Relaxed structures: Hf3GeO8

In Hf3GeO8, every Ge atom was replaced by Si or Sn. Each began in the structure of Hf3GeO8, and the atoms and the lattice relaxed within its symmetry.

Hf3SnO8 (I-42m), relaxed in HSE06:
{"group": "I-42m", "cell": {"a": 5.064, "c": 10.468}, "sites": [["Hf", "2a", 0, 0, 0], ["Hf", "4d", 0, 0.5, 0.25], ["O", "8i", 0.2185, 0.2185, 0.8445], ["O", "8i", 0.2358, 0.2358, 0.5965], ["Sn", "2b", 0, 0, 0.5]]}

Hf3SnO8 (I-42m), relaxed in PBEsol:
{"group": "I-42m", "cell": {"a": 5.057, "c": 10.436}, "sites": [["Hf", "2a", 0, 0, 0], ["Hf", "4d", 0, 0.5, 0.25], ["O", "8i", 0.22, 0.22, 0.8453], ["O", "8i", 0.2376, 0.2376, 0.5979], ["Sn", "2b", 0, 0, 0.5]]}

Hf3SiO8 (I-42m), held on the lattice of Hf3GeO8, relaxed in HSE06:
{"group": "I-42m", "cell": {"a": 4.984, "c": 10.427}, "sites": [["Hf", "2a", 0, 0, 0], ["Hf", "4d", 0, 0.5, 0.25], ["O", "8i", 0.1892, 0.1892, 0.8381], ["O", "8i", 0.2018, 0.2018, 0.5834], ["Si", "2b", 0, 0, 0.5]]}

Hf3SiO8 (I-42m), held on the lattice of Hf3GeO8, relaxed in PBEsol:
{"group": "I-42m", "cell": {"a": 4.976, "c": 10.395}, "sites": [["Hf", "2a", 0, 0, 0], ["Hf", "4d", 0, 0.5, 0.25], ["O", "8i", 0.1899, 0.1899, 0.8386], ["O", "8i", 0.2033, 0.2033, 0.5843], ["Si", "2b", 0, 0, 0.5]]}

Hf3SiO8 (I-42m), held on the lattice of Hf3GeO8, relaxed in r2SCAN:
{"group": "I-42m", "cell": {"a": 4.984, "c": 10.441}, "sites": [["Hf", "2a", 0, 0, 0], ["Hf", "4d", 0, 0.5, 0.25], ["O", "8i", 0.1891, 0.1891, 0.8378], ["O", "8i", 0.2021, 0.2021, 0.5832], ["Si", "2b", 0, 0, 0.5]]}
